Computed properties of Cu5Zn4Pb (P4/mmm)

This crystal was derived from Cu5Zn4In (P4/mmm) by replacing In by Sn, then replacing Sn by Pb.

Our DFT code relaxed the cell in r2SCAN, with our DFT code's soft PAW datasets, plane waves to 500 eV, Gaussian smearing of 0.1 eV. A copy was also relaxed with PBEsol (our DFT code) and the machine-learned potential PET-OMAD-S.

Computing times, on virtual CPUs of a shared AMD EPYC server
Method | k-points | One run
r2SCAN (our DFT code) | 10×10×2 | 66 s on 1 CPU
r2SCAN (VASP) | 10×10×2 | not given
PBEsol (our DFT code) | 10×10×2 | 47 s on 1 CPU
r2SCAN+SOC (our DFT code) | 10×10×2 | 88 s on 2 CPUs
HSE06 (our DFT code) | 10×10×2 | 2.1 min on 6 CPUs
HISS (our DFT code) | 10×10×2 | 86 s on 6 CPUs
PET-OMAD-S | n/a | under 1 s on 1 CPU
One run is the wall time to compute the 10-atom cell from scratch, at fixed geometry with those k-points, plus any analysis of its bands, orbitals and charges, which differs between methods.

A machine-learned potential finds that this structure, once disturbed, distorts and gains at least 34 meV per atom. The density of states is a broadened average over interpolated bands, and can be 20% or more from the value at the Fermi level itself.

{"space_group": "P4/mmm (No. 123)", "abc_angstrom": [3.04, 3.04, 15.237], "angles": [90, 90, 90], "sites": [["Cu", "1a", 0, 0, 0], ["Cu", "2g", 0, 0, 0.181], ["Cu", "2g", 0, 0, 0.3567], ["Zn", "2h", 0.5, 0.5, 0.0899], ["Zn", "2h", 0.5, 0.5, 0.2712], ["Pb", "1d", 0.5, 0.5, 0.5]]}

Property | r2SCAN | PBEsol | PET-OMAD-S
Formation energy (eV/atom) | 0.025 | 0.022 | 0.007
Volume per atom (Å³) | 14.08 | 13.86 | 13.88
Bulk modulus (GPa) | n/a | n/a | 100
Density of states at E_F (states/eV per atom) | 0.27 | 0.29 | n/a
Highest phonon at Γ (cm⁻¹) | n/a | 202 | 197

It has no band gap in r2SCAN. It has none in HSE06 or HISS either.

At 0 K, PBEsol finds almost no stiffness against one strain. In r2SCAN it is unstable against its elements.